Relaxed structures: Pb3SeTe2

In Pb3SeTe2, every Pb atom was replaced by Sr or Ba. Each began in the structure of Pb3SeTe2, and the atoms and the lattice relaxed within its symmetry.

Pb3SeTe2 (P-3m1), relaxed in PBEsol:
{"group": "P-3m1", "cell": {"a": 4.475, "c": 10.962}, "sites": [["Pb", "1b", 0, 0, 0.5], ["Pb", "2d", "1/3", "2/3", 0.8479], ["Se", "1a", 0, 0, 0], ["Te", "2d", "1/3", "2/3", 0.3264]]}

Ba3SeTe2 (P-3m1), relaxed in PBEsol:
{"group": "P-3m1", "cell": {"a": 4.809, "c": 11.821}, "sites": [["Ba", "1b", 0, 0, 0.5], ["Ba", "2d", "1/3", "2/3", 0.8464], ["Se", "1a", 0, 0, 0], ["Te", "2d", "1/3", "2/3", 0.327]]}

Ba3SeTe2 (P-3m1), held on the lattice of Pb3SeTe2, relaxed in PBEsol:
{"group": "P-3m1", "cell": {"a": 4.475, "c": 10.962}, "sites": [["Ba", "1b", 0, 0, 0.5], ["Ba", "2d", "1/3", "2/3", 0.8482], ["Se", "1a", 0, 0, 0], ["Te", "2d", "1/3", "2/3", 0.3262]]}

Ba3SeTe2 (P-3m1), held on the lattice of Pb3SeTe2, relaxed in r2SCAN:
{"group": "P-3m1", "cell": {"a": 4.536, "c": 11.107}, "sites": [["Ba", "1b", 0, 0, 0.5], ["Ba", "2d", "1/3", "2/3", 0.8481], ["Se", "1a", 0, 0, 0], ["Te", "2d", "1/3", "2/3", 0.3261]]}
